Crystal record: Na2SnMn3O8 (Cmc21)

The starting structure is that of Li2SnMn3O8 (Cmc21), with Li replaced by Na.

Method
VASP relaxed the atoms and the lattice in PBE+U, with PBE PAW potentials (O, Na_pv, Mn_pv, Sn_d), a 520 eV cutoff, Gaussian smearing of 0.05 eV, U = 3.9 eV on Mn d and 4×4×2 k-points along the computed cell's own vectors. r2SCAN was run once at that geometry, with no U, from the same starting spins. The spins are collinear and spin–orbit coupling is left out, so no moment has an orbital part. An atom's moment is the part within a sphere round it, so the atoms' moments needn't add up to the cell's. In a test, such moments on V to Ni lay typically 0.2 to 0.4 μB from measured ordered moments. In a test, a search of spin orders like the one below ended with antiparallel spins for three in four known antiferromagnets, and with parallel ones for seven in eight ferromagnets.

Computing times, on virtual CPUs of a shared server
Method | k-points | Work | Runs | Total CPU time
PBE+U (VASP) | 4×4×2 | 1 cell of 28 atoms, relaxed | 4 | 2.6 h
r2SCAN (VASP) | 4×4×2 | 1 cell of 28 atoms, fixed geometry | 1 | 96 min
A total includes any relaxation, mostly from another method's geometry, and further runs for band edges, spin states, other properties or references, whose cells and meshes can differ.

The PBE+U formation energy is against the pure elements, each relaxed by the same method but with no U on Mn. It includes the fitted corrections of Wang et al. (2021) that the Materials Project uses: −0.687 eV for each O and −1.668 eV for each Mn. In a test on known compounds, such values lay typically 0.05 eV per atom from measured enthalpies, and over 0.18 in one case of ten. It doesn't show whether the crystal is stable against other compounds.

Structure
The crystal is orthorhombic, Cmc21 (No. 36), with a = 5.929 Å, b = 11.135 Å, c = 10.174 Å. These and the sites are of the conventional cell, and the computed one has 28 atoms.

Element | Site | Position | Spin moment in PBE+U (μB) | Spin moment in r2SCAN (μB)
O | 8b | 0.2485, 0.3892, 0.3980 | −0.01 | 0.04
O | 4a | 0, 0.0389, 0.1636 | −0.08 | −0.03
O | 4a | 0, 0.1680, 0.3760 | −0.11 | −0.04
O | 4a | 0, 0.4886, 0.2171 | −0.08 | −0.02
O | 8b | 0.2110, 0.2538, 0.1623 | −0.02 | 0.04
O | 4a | 0, 0.6500, 0.3929 | −0.04 | 0.00
Na | 4a | 0, 0.1464, 0.5992 | 0.00 | 0.00
Na | 4a | 0, 0.5143, 0.0155 | 0.00 | 0.00
Mn | 8b | 0.2472, 0.0858, 0.2837 | 3.90 | 3.76
Mn | 4a | 0, 0.3229, 0.2872 | 3.25 | 3.02
Sn | 4a | 0, 0.1890, 0.0084 | 0.03 | 0.04

Results
Net spin moment of the 28-atom cell: PBE+U gives 22.00 μB, r2SCAN gives 22.00 μB
Formation energy: PBE+U gives −1.943 eV/atom
Volume: PBE+U gives 11.99 Å³ per atom

In PBE+U the state given has parallel spins, and a gap at the computed k-points. Its spins started with sizes of 5 μB on Mn. The crystal was first relaxed from a start with parallel spins, and two other patterns of signs were then tried at that geometry. The first state is the one given. The nearest other had antiparallel spins that cancel, and lay 3 meV per atom of Mn above it. So small a difference leaves the true order open. The relaxation kept the symmetry of the atoms and their starting spins. Any distortions of under 0.02 Å were then averaged out.